Tetragonal Zr8In4GaSn3 from first principles

This crystal was built from Zr2InAl (P4/mmm) by replacing 25% of the Al by Ga in an ordered pattern, then replacing Al by Sn.

How was it computed?
We optimised the atoms and lattice with plane-wave r2SCAN in VASP, keeping the symmetry. We then ran WC (GPAW) on the result. For comparison we relaxed it with PBEsol (VASP) and the machine-learned potential PET-OMat-S.

Computing times, on virtual CPUs of a shared AMD EPYC server
Method | k-points | One run
r2SCAN (VASP) | 5×5×5 | not given
r2SCAN (GPAW) | 5×5×5 | 64 min on 8 CPUs
PBEsol (VASP) | 5×5×5 | not given
WC (GPAW) | 5×5×5 | 12 min on 8 CPUs
LAK (VASP) | 5×5×5 | not given
PET-OMat-S | n/a | under 1 s on 1 CPU
One run is the wall time to compute the 16-atom cell from scratch, at fixed geometry with those k-points, plus any analysis of its bands, orbitals and charges, which differs between methods.

The density of states is a broadened average over interpolated bands, and can be 20% or more from the value at the Fermi level itself.

Where are the atoms?
The crystal is tetragonal (I4/mmm). Its primitive cell in extended XYZ format, in Å:
16
Lattice="0 6.3176 0 -6.3176 0 0 3.1588 3.1588 8.6862" pbc="T T T"
Ga 1.579 1.579 4.343
Sn -1.579 1.579 4.343
Sn 1.579 4.738 4.343
Sn -1.579 4.738 4.343
Zr 0.017 6.334 2.236
Zr -3.176 6.334 2.236
Zr 0.017 3.142 2.236
Zr -3.176 3.142 2.236
Zr 0.017 6.334 6.45
Zr -3.176 6.334 6.45
Zr 0.017 3.142 6.45
Zr -3.176 3.142 6.45
In -1.579 4.738 8.666
In -1.579 1.579 0
In -4.738 4.738 0
In -1.579 4.738 0.02

What does the calculation predict?
Property | r2SCAN | PBEsol | PET-OMat-S | WC
Formation energy (eV/atom) | −0.454 | −0.455 | −0.380 | n/a
Volume per atom (Å³) | 21.67 | 21.02 | 21.92 | n/a
Bulk modulus (GPa) | n/a | n/a | 94 | n/a
Density of states within 0.4 eV of E_F (states/eV per atom) | 0.55 | 0.60 | n/a | 0.63

It has no band gap in r2SCAN, and the states at the Fermi level are mainly Zr d.

What is known of its stability?
At 0 K, PET-OMat-S finds no imaginary vibration in a supercell of 64 atoms.